Relaxed structures: BN

A uniaxial stress strained BN along [0001]. Positive strain is tensile. The atoms and the rest of the lattice relaxed, so that the only stress is the imposed one.

BN (P63/mmc), -0.8% uniaxial strain along [0001], relaxed in rev-vdW-DF2 (VASP):
{"group": "P6_3/mmc", "cell": {"a": 2.51, "c": 6.495}, "sites": [["B", "2b", 0, 0, 0.25], ["N", "2d", "1/3", "2/3", 0.75]]}

BN (P63/mmc), -1.6% uniaxial strain along [0001], relaxed in rev-vdW-DF2 (VASP):
{"group": "P6_3/mmc", "cell": {"a": 2.51, "c": 6.443}, "sites": [["B", "2b", 0, 0, 0.25], ["N", "2d", "1/3", "2/3", 0.75]]}

BN (P63/mmc), -2.4% uniaxial strain along [0001], relaxed in rev-vdW-DF2 (VASP):
{"group": "P6_3/mmc", "cell": {"a": 2.51, "c": 6.39}, "sites": [["B", "2b", 0, 0, 0.25], ["N", "2d", "1/3", "2/3", 0.75]]}

BN (P63/mmc), -2.4% uniaxial strain along [0001], other dimensions held, relaxed in rev-vdW-DF2 (VASP):
{"group": "P6_3/mmc", "cell": {"a": 2.51, "c": 6.39}, "sites": [["B", "2b", 0, 0, 0.25], ["N", "2d", "1/3", "2/3", 0.75]]}
